Relaxed structures from a DFT study of interstitial Pt in BN (P63/mmc)

They can include metastable forms and reference structures, such as a clean host or a free molecule. Learned potentials proposed many of the starting structures, and made any amorphous part.

A periodic cell (B48N48Pt, charge -2), relaxed in DD-RSH-CAM:
97
Lattice="3.7508 -6.4965 6.5286 -7.5016 0 6.5286 -5.001 -8.662 0" pbc="T T T"
B -2.488 -7.213 1.683
N -4.985 -5.769 1.722
N -2.486 -5.768 1.685
B -3.733 -5.047 1.697
B -1.227 -5.048 1.704
N -3.732 -3.605 1.715
B -3.734 -9.377 1.804
N -3.74 -7.931 1.78
B -4.988 -7.206 1.827
N -1.236 -3.602 1.786
B -2.487 -2.884 1.821
B 0.02 -2.882 1.804
N -6.24 -7.913 1.982
N -2.501 -1.445 1.972
N 0.029 -1.443 1.97
B -1.236 -0.713 1.959
N 0.003 -7.195 4.654
B 0.004 -5.762 4.716
N 1.245 -5.043 4.66
B -3.737 -12.287 4.802
N -2.486 -11.548 4.821
N -1.233 -9.374 4.813
B -1.217 -7.921 4.792
B -6.263 -3.588 4.798
B -5.014 -1.421 4.807
N -4.991 -11.545 4.913
B -2.476 -10.105 4.872
N -8.745 -9.371 4.912
N -3.732 -9.378 4.946
B -8.738 -7.928 4.901
N -2.487 -7.207 4.893
B -7.492 -5.767 4.894
B -4.996 -5.762 4.948
B -2.493 -5.764 4.901
N -6.244 -5.043 4.892
N -3.746 -5.04 4.932
N -1.252 -5.037 4.854
B -3.754 -3.593 4.919
B -1.244 -3.6 4.912
N -4.998 -2.873 4.852
N -2.496 -2.875 4.948
B -7.498 -10.094 4.959
B -4.983 -10.103 4.962
N -6.238 -9.379 4.988
B -6.234 -7.933 4.987
B -3.733 -7.931 4.954
N -7.483 -7.212 4.951
N -4.986 -7.208 4.969
Pt 2.512 -7.212 6.295
B -7.494 -11.539 8.119
N -7.496 -10.099 8.105
B -8.742 -9.374 8.147
N -8.748 -7.933 8.149
N -3.741 -3.595 8.117
N -6.239 -12.263 8.152
N -3.738 -12.263 8.235
B -4.99 -11.531 8.178
B -2.486 -11.54 8.21
N -9.995 -10.093 8.199
N -4.988 -10.095 8.169
N -2.478 -10.104 8.157
B -6.245 -9.357 8.173
B -3.731 -9.359 8.194
B -1.233 -9.377 8.201
N -6.254 -7.94 8.239
N -3.722 -7.942 8.248
N -1.227 -7.936 8.207
B -7.477 -7.222 8.197
B -2.499 -7.223 8.212
N -7.488 -5.766 8.207
N -2.487 -5.768 8.189
N -4.989 -5.747 8.244
B -6.221 -5.048 8.214
B -3.755 -5.049 8.183
B -1.244 -5.048 8.205
N -6.242 -3.592 8.201
B -4.99 -2.877 8.171
B -3.741 -13.7 8.346
B 0.008 -7.215 8.332
N 0.013 -5.767 8.302
B -4.989 -7.209 8.704
N -4.991 -7.21 10.314
B -7.485 -14.425 11.226
N -8.724 -13.707 11.168
B -4.988 -10.103 11.219
N -6.231 -9.389 11.163
N -3.745 -9.387 11.176
B -6.148 -7.88 11.171
B -3.832 -7.878 11.176
N -2.481 -7.197 11.183
B -4.989 -5.873 11.176
B -8.734 -12.284 11.28
B -6.235 -12.266 11.34
N -4.986 -11.55 11.344
N -7.482 -11.544 11.313
B -7.469 -10.09 11.275
N -6.228 -13.705 11.352

A periodic cell (B48N48Pt, charge -3, net moment 1 μB), relaxed in DD-RSH-CAM:
97
Lattice="3.7508 -6.4965 6.5286 -7.5016 0 6.5286 -5.001 -8.662 0" pbc="T T T"
N -5.005 -5.747 1.718
B -3.754 -5.035 1.72
N -3.761 -3.597 1.694
B -2.525 -7.211 1.804
N -2.506 -5.756 1.753
B -1.255 -5.011 1.791
B -2.505 -2.874 1.839
B -3.858 -9.426 1.943
N -6.243 -7.91 1.93
N -3.761 -7.909 1.943
B -5.002 -7.195 1.865
N -1.265 -3.591 1.918
B -0.001 -2.747 1.928
N -2.506 -1.443 1.907
B -1.144 -0.764 1.943
N -5 -10.093 2.828
B -5.002 -10.091 4.419
B -6.261 -3.606 4.629
N -5.009 -2.868 4.715
B -5.005 -1.411 4.671
N -8.762 -9.361 4.839
B -8.758 -7.921 4.839
N 0.002 -7.203 4.832
B -7.505 -5.763 4.82
N -6.251 -5.045 4.786
N 1.249 -5.043 4.845
B -3.757 -3.583 4.844
B -3.769 -12.254 4.866
N -5.003 -11.552 4.876
N -2.502 -11.534 4.866
B -7.497 -10.073 4.868
B -2.508 -10.078 4.886
N -6.27 -9.358 4.87
N -3.732 -9.359 4.874
N -1.237 -9.365 4.908
B -6.26 -7.94 4.892
B -3.745 -7.942 4.915
B -1.245 -7.922 4.908
N -7.512 -7.197 4.903
N -5.001 -7.205 4.912
B -5.003 -5.769 4.874
B -2.499 -5.758 4.945
B 0 -5.759 4.879
N -3.754 -5.034 4.901
B -1.238 -3.586 4.905
N -2.507 -2.868 4.889
N -2.494 -7.199 4.962
N -1.251 -5.041 4.952
Pt -7.504 -1.408 6.813
N -3.752 -7.922 8.047
N -6.243 -12.261 8.11
B -7.498 -11.538 8.142
B -4.992 -11.537 8.094
N -5.007 -10.092 8.059
N -2.503 -10.088 8.074
B -6.259 -9.37 8.08
B -3.756 -9.367 8.054
B -1.249 -9.371 8.132
N -6.259 -7.923 8.093
N -1.242 -7.93 8.125
B -5.005 -7.196 8.09
B -2.492 -7.208 8.091
N -5.001 -5.751 8.123
N -2.492 -5.763 8.085
B -3.745 -5.038 8.124
B -1.234 -5.047 8.128
N -3.745 -12.259 8.158
B -2.499 -11.531 8.156
N -7.507 -10.094 8.15
B -7.514 -7.196 8.184
N -7.504 -5.752 8.242
N 0.011 -5.767 8.211
N -3.738 -3.601 8.189
B -3.723 -13.715 8.274
B -8.778 -9.382 8.274
N -8.76 -7.926 8.255
B 0.028 -7.221 8.259
B -6.253 -5.008 8.257
B -4.995 -2.874 8.348
N -9.995 -10.105 8.434
N -6.235 -3.591 8.419
N -3.749 -9.417 10.959
N -5.034 -7.183 10.998
N -2.471 -7.178 10.994
B -4.988 -10.099 11.139
B -7.496 -14.424 11.159
N -8.756 -13.699 11.23
N -6.244 -9.367 11.226
B -6.248 -7.912 11.19
B -3.749 -7.937 11.183
B -5.016 -5.766 11.193
N -6.255 -13.691 11.301
B -8.762 -12.259 11.339
B -6.254 -12.254 11.324
N -7.504 -11.53 11.346
N -5.004 -11.538 11.286
B -7.491 -10.082 11.35

A periodic cell (B48N48Pt, charge -4), relaxed in DD-RSH-CAM:
97
Lattice="3.7508 -6.4965 6.5286 -7.5016 0 6.5286 -5.001 -8.662 0" pbc="T T T"
B -2.523 -7.221 1.738
N -4.997 -5.752 1.708
N -2.498 -5.761 1.724
B -3.743 -5.041 1.706
N -3.75 -3.602 1.706
B -3.886 -9.449 1.788
N -3.765 -7.921 1.831
B -5 -7.202 1.837
B -1.239 -5.014 1.761
N -1.256 -3.585 1.837
B -2.496 -2.874 1.833
B 0.006 -2.716 1.797
B -1.167 -0.753 1.929
N -6.247 -7.903 1.957
N -2.515 -1.444 1.953
N -4.994 -10.091 2.744
B -4.993 -10.096 4.341
B -6.274 -3.584 4.717
B -5.027 -1.413 4.734
B -3.759 -12.281 4.805
N -4.997 -11.566 4.801
N -2.499 -11.539 4.815
B -7.501 -10.074 4.845
B -2.501 -10.079 4.841
N -6.27 -9.361 4.806
N -3.726 -9.358 4.809
N 0.041 -7.2 4.834
B 0.008 -5.766 4.841
N 1.263 -5.073 4.796
N -6.26 -5.033 4.841
N -5.014 -2.866 4.773
N -8.773 -9.362 4.866
N -1.23 -9.363 4.886
B -8.76 -7.923 4.864
B -6.254 -7.942 4.872
B -3.736 -7.939 4.887
B -1.211 -7.915 4.894
N -7.51 -7.201 4.917
N -4.998 -7.202 4.89
N -2.479 -7.197 4.946
B -7.507 -5.764 4.858
B -5.007 -5.764 4.898
B -2.497 -5.756 4.939
N -3.757 -5.033 4.914
N -1.251 -5.041 4.924
B -3.76 -3.582 4.865
B -1.237 -3.59 4.865
N -2.509 -2.869 4.872
Pt -7.733 -1.303 6.672
N -6.235 -12.264 8.136
B -7.493 -11.54 8.13
B -4.989 -11.531 8.144
N -7.507 -10.099 8.135
N -2.494 -10.094 8.129
N -3.74 -12.257 8.19
B -2.491 -11.534 8.178
N -4.999 -10.091 8.161
B -8.781 -9.386 8.21
B -6.26 -9.356 8.168
B -3.746 -9.354 8.176
B -1.241 -9.376 8.178
N -8.763 -7.932 8.201
N -6.272 -7.935 8.25
N -1.236 -7.936 8.174
B -7.502 -7.209 8.226
B -2.5 -7.222 8.2
N -2.486 -5.769 8.177
N 0.016 -5.768 8.248
B -1.234 -5.052 8.174
B -3.754 -5.045 8.191
N -3.729 -3.6 8.157
B -3.723 -13.711 8.303
N -10.008 -10.107 8.297
N -3.736 -7.933 8.261
B 0.027 -7.223 8.295
N -7.496 -5.754 8.262
N -4.995 -5.733 8.261
B -6.235 -5.004 8.272
N -6.237 -3.571 8.305
B -4.991 -2.875 8.259
B -5.014 -7.194 8.688
N -5.032 -7.187 10.344
N -3.762 -9.385 11.049
B -3.848 -7.876 11.043
N -2.503 -7.189 11.067
B -7.502 -14.42 11.193
N -8.749 -13.714 11.209
B -4.999 -10.102 11.188
N -6.229 -9.369 11.225
B -6.134 -7.877 11.225
B -4.998 -5.855 11.159
N -6.254 -13.695 11.332
B -8.761 -12.272 11.309
B -6.256 -12.256 11.342
N -7.501 -11.534 11.344
N -5.003 -11.544 11.326
B -7.478 -10.075 11.336

A periodic cell (B48N48Pt, charge +4), relaxed in DD-RSH-CAM:
97
Lattice="3.7508 -6.4965 6.5286 -7.5016 0 6.5286 -5.001 -8.662 0" pbc="T T T"
Pt -5.004 -8.664 0.016
N -6.227 -7.956 1.639
N -3.775 -7.958 1.635
B -2.452 -7.197 1.591
N -2.501 -5.78 1.617
B -1.239 -5.063 1.613
N -1.249 -3.611 1.619
B 0.003 -2.944 1.593
N 0.001 -1.419 1.637
B -3.74 -5.042 1.694
N -3.749 -3.613 1.685
B -2.508 -2.906 1.695
B -3.686 -9.424 1.841
B -5.001 -7.15 1.848
N -5.001 -5.761 1.77
N -2.515 -1.455 1.771
B -1.311 -0.76 1.845
N 1.233 -5.041 4.783
B -3.765 -12.251 4.867
N -5.003 -11.544 4.885
N -2.501 -11.549 4.929
B -7.493 -10.113 4.914
B -5.002 -10.103 4.9
B -2.503 -10.094 4.923
N -8.754 -9.382 4.923
N -6.251 -9.382 4.869
N -3.751 -9.382 4.876
N -1.252 -9.382 4.941
B -8.73 -7.94 4.854
B -6.248 -7.939 4.887
B -3.75 -7.937 4.902
B -1.264 -7.94 4.931
N -7.499 -7.217 4.86
N -5 -7.218 4.863
N -2.502 -7.218 4.907
N 0 -7.216 4.934
B -7.499 -5.774 4.859
B -4.997 -5.774 4.894
B -2.505 -5.774 4.914
B -0.026 -5.771 4.87
N -6.251 -5.055 4.873
N -3.752 -5.053 4.915
N -1.255 -5.052 4.899
B -6.241 -3.628 4.857
B -3.741 -3.617 4.926
B -1.253 -3.609 4.904
N -5.004 -2.885 4.929
N -2.501 -2.886 4.922
B -4.955 -1.471 4.953
B -3.798 -13.688 8.121
N -3.75 -12.274 8.146
B -5.013 -11.543 8.148
N -8.753 -7.945 8.14
B -7.489 -7.221 8.143
N -7.501 -5.778 8.133
N -6.251 -3.612 8.145
N -6.252 -12.274 8.152
B -7.5 -11.552 8.17
B -2.512 -11.532 8.218
N -7.498 -10.109 8.175
N -5.001 -10.107 8.16
N -2.502 -10.106 8.202
B -8.727 -9.389 8.204
B -6.247 -9.387 8.16
B -3.756 -9.386 8.18
B -1.254 -9.386 8.215
N -6.251 -7.943 8.167
N -3.753 -7.942 8.211
N -1.254 -7.943 8.214
B -5.003 -7.223 8.172
B -2.505 -7.222 8.187
B -0.022 -7.22 8.221
N -5.001 -5.779 8.198
N -2.501 -5.779 8.205
N 0.001 -5.778 8.151
B -6.25 -5.067 8.15
B -3.75 -5.058 8.174
B -1.26 -5.047 8.16
N -3.75 -3.616 8.189
B -4.988 -2.909 8.207
N -9.986 -10.119 8.291
B -7.441 -14.401 11.228
B -3.752 -8.012 11.226
B -5.067 -5.736 11.232
N -6.237 -13.706 11.303
N -3.752 -9.4 11.304
N -8.753 -13.743 11.436
B -6.245 -12.255 11.38
N -5.004 -11.547 11.39
B -5.013 -10.118 11.38
N -4.977 -7.202 11.438
N -2.528 -7.204 11.437
B -8.755 -12.218 11.483
N -7.504 -11.55 11.455
B -7.513 -10.098 11.461
N -6.252 -9.38 11.457
B -6.3 -7.963 11.484

A periodic cell (B48N48Pt, charge +2), relaxed in DD-RSH-CAM:
97
Lattice="3.7508 -6.4965 6.5286 -7.5016 0 6.5286 -5.001 -8.662 0" pbc="T T T"
Pt -4.996 -8.662 0.007
B -2.481 -7.214 1.617
N -6.221 -7.975 1.66
N -3.785 -7.974 1.665
N -2.51 -5.786 1.654
B -1.25 -5.06 1.694
B -3.747 -5.043 1.712
N -3.752 -3.609 1.713
B -5.003 -7.168 1.806
N -5.003 -5.76 1.755
N -1.256 -3.623 1.801
B -2.503 -2.902 1.788
N -2.502 -1.453 1.816
B -3.744 -9.448 1.918
B 0.001 -2.929 1.91
B -1.252 -0.785 1.93
N 0.002 -1.491 2.109
B -3.756 -12.259 4.826
N -2.503 -11.543 4.79
N 1.248 -5.045 4.771
N -5.003 -11.555 4.938
B -2.501 -10.104 4.892
N -8.763 -9.386 4.943
N -3.752 -9.389 4.946
N -1.248 -9.384 4.903
B -6.256 -7.951 4.949
B -8.754 -7.941 4.863
B -1.253 -7.946 4.932
N -7.507 -7.226 4.892
N -5.004 -7.229 4.932
N -2.5 -7.226 4.938
N 0.007 -7.218 4.929
B -7.503 -5.782 4.872
B -5.001 -5.785 4.933
B -2.502 -5.782 4.946
B -0.003 -5.772 4.884
N -6.252 -5.062 4.9
N -3.754 -5.06 4.944
N -1.25 -5.062 4.934
B -6.248 -3.628 4.875
N -5.01 -2.885 4.94
B -4.982 -1.456 4.949
B -7.503 -10.118 4.967
B -5.004 -10.113 4.952
N -6.258 -9.392 4.962
B -3.751 -7.949 4.957
B -3.75 -3.619 4.956
B -1.251 -3.618 4.95
N -2.504 -2.896 4.969
B -3.77 -13.704 8.126
N -6.249 -12.265 8.105
N -3.744 -12.275 8.134
B -7.502 -11.542 8.124
B -5.004 -11.541 8.118
N -7.504 -10.099 8.14
N -5 -10.1 8.13
B -6.252 -9.378 8.128
B -3.751 -9.377 8.14
N -8.76 -7.941 8.146
N -6.252 -7.935 8.136
N -3.75 -7.932 8.142
B -7.499 -7.215 8.143
B -5.002 -7.211 8.117
B -2.498 -7.21 8.125
N -5.002 -5.771 8.129
N -2.494 -5.769 8.112
N 0.01 -5.775 8.131
B -3.749 -5.048 8.122
B -1.249 -5.043 8.107
N -3.749 -3.606 8.137
B -2.506 -11.533 8.2
N -2.5 -10.099 8.174
B -8.75 -9.387 8.19
B -1.25 -9.378 8.202
N -1.246 -7.934 8.182
B 0.001 -7.22 8.211
N -7.506 -5.777 8.171
B -6.253 -5.056 8.183
B -4.996 -2.902 8.249
N -10 -10.116 8.304
N -6.249 -3.618 8.285
N -8.753 -13.67 10.966
B -7.499 -14.377 11.143
B -8.753 -12.232 11.165
B -5.007 -5.712 11.157
N -6.251 -13.707 11.258
B -6.249 -12.259 11.286
N -7.496 -11.537 11.274
N -3.749 -9.399 11.319
B -3.752 -7.991 11.268
N -5.001 -11.551 11.361
B -7.503 -10.1 11.381
B -5.005 -10.117 11.363
N -6.243 -9.376 11.42
N -4.971 -7.186 11.412
N -2.533 -7.187 11.414
B -6.274 -7.948 11.456

A periodic cell (B48N48Pt), relaxed in DD-RSH-CAM:
97
Lattice="3.7508 -6.4965 6.5286 -7.5016 0 6.5286 -5.001 -8.662 0" pbc="T T T"
B -2.51 -7.22 1.725
N -5.016 -5.781 1.744
N -2.515 -5.776 1.699
B -3.765 -5.057 1.727
B -1.264 -5.05 1.688
N -3.751 -7.946 1.848
B -4.995 -7.22 1.831
N -3.769 -3.617 1.753
N -1.263 -3.611 1.792
B -0.003 -2.899 1.836
B -3.755 -9.395 1.87
B -2.521 -2.901 1.872
N -6.265 -7.952 1.975
N -2.538 -1.474 2.05
N 0.014 -1.475 2.037
B -1.262 -0.778 2.025
N 1.219 -4.988 4.522
B -3.762 -12.226 4.723
N -0.013 -7.179 4.712
B -0.012 -5.73 4.69
N -2.503 -11.512 4.768
B -1.255 -7.904 4.834
N -1.257 -5.019 4.849
N -5.006 -11.515 4.895
B -2.502 -10.074 4.871
N -3.751 -9.353 4.945
N -8.753 -9.348 4.944
N -1.252 -9.348 4.861
B -8.759 -7.904 4.919
B -3.753 -7.91 4.948
N -2.503 -7.186 4.904
B -7.504 -5.74 4.936
B -2.505 -5.743 4.907
N -6.254 -5.017 4.941
N -3.754 -5.02 4.948
B -6.253 -3.571 4.899
B -3.755 -3.575 4.95
B -1.254 -3.577 4.906
N -5.004 -2.849 4.918
B -5.001 -1.404 4.869
B -7.505 -10.074 4.971
B -5.003 -10.075 4.951
N -6.253 -9.351 4.991
B -6.257 -7.907 4.985
N -7.507 -7.184 4.961
N -5.005 -7.186 4.971
B -5.005 -5.741 4.958
N -2.504 -2.856 4.971
Pt 2.493 -6.478 6.545
B -7.512 -11.547 8.136
N -7.513 -10.103 8.137
N -5.014 -10.106 8.145
B -6.264 -9.381 8.129
N -6.263 -7.937 8.115
N -3.761 -7.941 8.126
B -7.514 -7.214 8.139
B -5.011 -7.216 8.102
N -7.516 -5.771 8.142
N -5.012 -5.773 8.097
N -2.512 -5.776 8.144
B -6.263 -5.05 8.137
B -3.761 -5.049 8.117
N -3.761 -3.606 8.117
N -6.263 -12.273 8.169
B -5.014 -11.55 8.186
B -2.514 -11.554 8.24
N -10.012 -10.106 8.239
N -2.515 -10.111 8.191
B -8.764 -9.381 8.18
B -3.763 -9.386 8.151
B -1.265 -9.389 8.243
N -8.763 -7.938 8.182
B -2.51 -7.219 8.169
B -1.264 -5.056 8.219
N -6.261 -3.61 8.193
B -5.011 -2.886 8.182
B -3.782 -13.716 8.348
N -3.765 -12.277 8.251
N -1.264 -7.945 8.254
B -0.019 -7.232 8.402
N -0.024 -5.782 8.359
N -8.731 -13.649 11.038
N -5.002 -7.172 11.114
B -5.005 -5.683 11.063
B -7.498 -14.389 11.214
B -8.747 -12.222 11.216
N -7.498 -11.508 11.335
N -6.254 -9.343 11.344
B -6.27 -7.905 11.258
B -3.733 -7.904 11.269
N -2.491 -7.176 11.258
N -6.254 -13.674 11.363
B -6.25 -12.231 11.374
N -5.001 -11.509 11.425
B -7.504 -10.068 11.363
B -5.004 -10.066 11.378
N -3.753 -9.344 11.365

A periodic cell (B48N48Pt, charge +1, net moment 1 μB), relaxed in r2SCAN+rVV10:
97
Lattice="3.7508 -6.4965 6.5286 -7.5016 0 6.5286 -5.001 -8.662 0" pbc="T T T"
N -0.006 -1.461 1.246
N -3.74 -7.942 1.285
B -5.019 -7.201 1.407
B -1.254 -0.724 1.391
N -4.992 -5.774 1.546
N -2.488 -5.775 1.522
N -1.24 -3.611 1.544
B -3.739 -5.051 1.569
B -1.234 -5.052 1.565
N -3.736 -3.611 1.64
B -2.489 -2.888 1.577
N -2.488 -1.442 1.551
Pt -3.74 -8.663 3.267
B -6.241 -3.611 4.843
N -4.989 -2.892 4.834
B -4.99 -1.448 4.81
B -7.498 -10.108 4.946
N -8.741 -9.386 4.852
B -8.741 -7.943 4.861
N -7.489 -7.221 4.94
B -7.491 -5.775 4.899
N -6.241 -5.053 4.921
N 1.258 -5.049 4.892
B -3.742 -3.61 4.914
N -2.49 -2.888 4.927
B -3.741 -12.272 4.964
N -4.991 -11.547 5.011
N -2.489 -11.547 4.988
N 0.01 -7.218 4.981
B 0.01 -5.772 4.954
N -3.74 -5.054 5.029
N -1.239 -5.05 4.987
B -1.243 -3.609 4.966
B -5.02 -10.119 5.126
B -2.461 -10.121 5.126
N -6.253 -9.383 5.093
N -1.227 -9.384 5.112
B -6.256 -7.936 5.108
B -1.224 -7.937 5.14
B -4.998 -5.76 5.073
B -2.485 -5.76 5.104
N -3.74 -9.379 5.248
B -3.741 -7.893 5.349
N -5.009 -7.199 5.262
N -2.472 -7.2 5.285
B -11.24 -9.429 7.711
N -9.973 -10.123 7.798
N -2.502 -14.435 7.949
B -9.962 -7.203 7.935
B -8.725 -9.385 7.952
N -8.729 -7.939 7.968
N -6.239 -3.607 8.03
B -7.495 -2.901 7.955
B -4.982 -2.901 7.986
B -3.747 -13.71 8.106
N -7.492 -10.101 8.12
B -7.483 -7.214 8.114
N -7.488 -5.772 8.133
B -6.237 -5.05 8.146
N -3.739 -3.607 8.137
N -6.242 -12.266 8.214
N -3.74 -12.268 8.177
B -7.49 -11.547 8.16
B -4.991 -11.546 8.221
B -2.493 -11.546 8.168
N -4.99 -10.101 8.239
N -2.488 -10.104 8.229
B -6.24 -9.379 8.199
B -1.235 -9.383 8.218
N -6.24 -7.936 8.207
N -1.235 -7.94 8.24
B -4.989 -7.212 8.249
B 0.012 -7.215 8.171
N -4.99 -5.769 8.225
N 0.011 -5.772 8.176
B -3.738 -5.05 8.216
B -1.239 -5.048 8.221
B -3.739 -9.38 8.263
N -3.738 -7.936 8.264
B -2.484 -7.214 8.264
N -2.488 -5.771 8.253
B -7.492 -14.438 11.326
N -3.74 -9.386 11.334
B -3.744 -7.943 11.325
N -4.994 -7.217 11.35
N -2.49 -7.22 11.324
N -8.743 -13.714 11.361
N -6.24 -13.717 11.351
B -8.739 -12.272 11.422
B -6.24 -12.273 11.37
N -4.989 -11.553 11.376
N -7.491 -11.55 11.414
B -4.989 -10.109 11.368
N -6.239 -9.385 11.414
B -6.241 -7.942 11.418
B -4.993 -5.774 11.372
B -7.483 -10.108 11.484

A periodic cell (B48N48Pt, charge -1, net moment 1 μB), relaxed in r2SCAN+rVV10:
97
Lattice="3.7508 -6.4965 6.5286 -7.5016 0 6.5286 -5.001 -8.662 0" pbc="T T T"
N -3.751 -7.919 1.178
N -0.034 -1.475 1.165
B -4.997 -7.224 1.4
B -1.258 -0.743 1.376
N -6.251 -7.955 1.451
N -2.5 -5.788 1.526
B -1.251 -5.067 1.548
N -1.252 -3.626 1.509
N -2.505 -1.461 1.541
N -5 -5.79 1.589
B -3.749 -5.069 1.595
B -2.502 -2.905 1.569
N -3.749 -3.626 1.665
Pt -3.751 -9.376 3.447
N -8.752 -9.396 4.827
B -8.754 -7.954 4.837
B -6.25 -3.626 4.817
N -4.998 -2.905 4.811
B -5 -1.459 4.799
N -7.508 -7.229 4.914
B -7.505 -5.788 4.876
N -6.254 -5.067 4.882
N 1.249 -5.071 4.937
B -3.747 -3.629 4.888
N -2.5 -2.902 4.941
B -7.5 -10.115 4.958
N 0.003 -7.233 4.971
B -5.006 -5.795 4.994
B -2.499 -5.796 5.038
B -0.002 -5.79 4.964
N -3.752 -5.071 4.962
N -1.251 -5.07 4.989
B -1.246 -3.624 5.021
B -3.753 -12.293 5.078
N -5.005 -11.581 5.147
N -2.498 -11.583 5.125
B -4.99 -10.112 5.148
N -6.273 -9.392 5.123
B -6.261 -7.951 5.069
B -1.245 -7.953 5.11
N -5.02 -7.22 5.149
B -2.516 -10.113 5.152
N -1.232 -9.394 5.154
B -3.754 -7.97 5.167
N -2.489 -7.223 5.174
N -3.754 -9.401 5.615
N -9.969 -10.14 7.706
B -11.253 -9.4 7.84
B -8.746 -9.408 7.926
B -10.005 -7.226 7.903
B -7.51 -2.902 7.885
B -4.992 -2.905 7.906
N -8.752 -7.957 7.97
N -6.252 -3.624 7.952
B -3.744 -13.734 8.136
B -7.502 -11.565 8.144
N -7.503 -10.123 8.118
B -7.507 -7.237 8.109
N -7.503 -5.79 8.107
B -6.253 -5.062 8.095
N -3.75 -3.627 8.084
N -6.253 -12.288 8.225
N -3.749 -12.291 8.224
B -2.498 -11.566 8.217
B -6.254 -9.402 8.215
B -1.25 -9.402 8.246
N -6.257 -7.956 8.21
N -1.25 -7.957 8.244
B -5.005 -7.231 8.239
B 0 -7.235 8.169
N -5.004 -5.786 8.188
N -2.502 -5.79 8.23
N 0.001 -5.791 8.181
B -3.752 -5.067 8.177
B -1.25 -5.069 8.217
B -5.001 -11.566 8.252
N -5.006 -10.124 8.295
N -2.498 -10.125 8.294
B -3.752 -9.4 8.275
N -3.755 -7.953 8.294
B -2.504 -7.235 8.259
B -7.506 -14.45 11.321
N -6.254 -13.726 11.323
N -3.75 -9.399 11.323
B -3.752 -7.954 11.315
N -5.003 -7.231 11.332
N -2.501 -7.233 11.289
N -8.756 -13.728 11.354
B -6.259 -12.283 11.374
N -7.506 -11.562 11.448
N -5.005 -11.562 11.375
B -5.003 -10.118 11.367
N -6.25 -9.397 11.425
B -6.252 -7.954 11.418
B -5.005 -5.788 11.377
B -8.762 -12.286 11.483
B -7.506 -10.115 11.519
